Relaxed structures: AuIn3

Films of AuIn3 were cut with (001) or (100) faces. Each has the bulk's composition, and bare surfaces. The in-plane lattice was held at the bulk's, and all atoms relaxed.

AuIn3 (Pmmn), relaxed in PBEsol:
{"group": "Pmmn", "origin": 2, "cell": {"a": 3.428, "b": 5.877, "c": 9.134}, "sites": [["Au", "2a", 0.25, 0.25, 0.838], ["In", "2b", 0.25, 0.75, 0.918], ["In", "4e", 0.25, 0.0051, 0.3554]]}

The (001) surface of AuIn3 (Pmmn), 18.1 Å film, relaxed in r2SCAN:
16
Lattice="3.4853 0 0 0 5.9073 0 0 0 28.4713" pbc="T T F"
In 0 1.46 6.435
In 0 4.447 6.435
Au 1.743 2.954 8.233
In 1.743 0 8.911
In 0 2.954 10.461
Au 0 0 11.118
In 1.743 1.493 12.92
In 1.743 4.414 12.92
In 0 1.46 15.551
In 0 4.447 15.551
Au 1.743 2.954 17.354
In 1.743 0 18.01
In 0 2.954 19.56
Au 0 0 20.238
In 1.743 1.493 22.037
In 1.743 4.414 22.037

The (001) surface of AuIn3 (Pmmn), 18.1 Å film, relaxed in PBEsol:
16
Lattice="3.4281 0 0 0 5.8774 0 0 0 28.4713" pbc="T T F"
In 0 1.451 6.428
In 0 4.426 6.428
Au 1.714 2.939 8.236
In 1.714 0 8.913
In 0 2.939 10.472
Au 0 0 11.131
In 1.714 1.489 12.93
In 1.714 4.388 12.93
In 0 1.449 15.541
In 0 4.428 15.541
Au 1.714 2.939 17.34
In 1.714 0 18
In 0 2.939 19.558
Au 0 0 20.236
In 1.714 1.487 22.044
In 1.714 4.39 22.044

The (100) surface of AuIn3 (Pmmn), 10.4 Å film, relaxed in r2SCAN:
24
Lattice="5.9073 0 0 0 9.1783 0 0 0 21.6643" pbc="T T F"
In 0 0.827 6.622
Au 2.954 1.353 6.571
In 1.49 5.913 6.759
In 4.417 5.913 6.759
In 1.471 3.204 8.19
In 4.436 3.204 8.19
Au 0 7.811 8.331
In 2.954 8.401 8.298
In 0 0.867 10.04
Au 2.954 1.476 10.037
In 1.507 5.883 10.024
In 4.401 5.883 10.024
In 1.447 3.295 11.641
In 4.46 3.295 11.641
Au 0 7.702 11.627
In 2.954 8.312 11.624
Au 2.954 1.367 13.333
In 0 0.777 13.367
In 1.482 5.975 13.474
In 4.425 5.975 13.474
In 1.464 3.265 14.905
In 4.444 3.265 14.905
In 2.954 8.352 15.042
Au 0 7.825 15.093

The (100) surface of AuIn3 (Pmmn), 10.4 Å film, relaxed in PBEsol:
24
Lattice="5.8774 0 0 0 9.1343 0 0 0 21.6643" pbc="T T F"
Au 2.939 1.362 6.649
In 0 0.819 6.701
In 1.483 5.887 6.802
In 4.394 5.887 6.802
In 1.459 3.198 8.228
In 4.419 3.198 8.228
In 2.939 8.361 8.335
Au 0 7.758 8.393
In 1.503 5.842 10.023
In 4.374 5.842 10.023
In 0 0.868 10.06
Au 2.939 1.484 10.053
In 1.436 3.292 11.641
In 4.442 3.292 11.641
Au 0 7.651 11.611
In 2.939 8.266 11.605
In 0 0.773 13.329
Au 2.939 1.376 13.272
In 1.48 5.936 13.436
In 4.398 5.936 13.436
In 1.456 3.247 14.862
In 4.422 3.247 14.862
Au 0 7.772 15.015
In 2.939 8.315 14.964
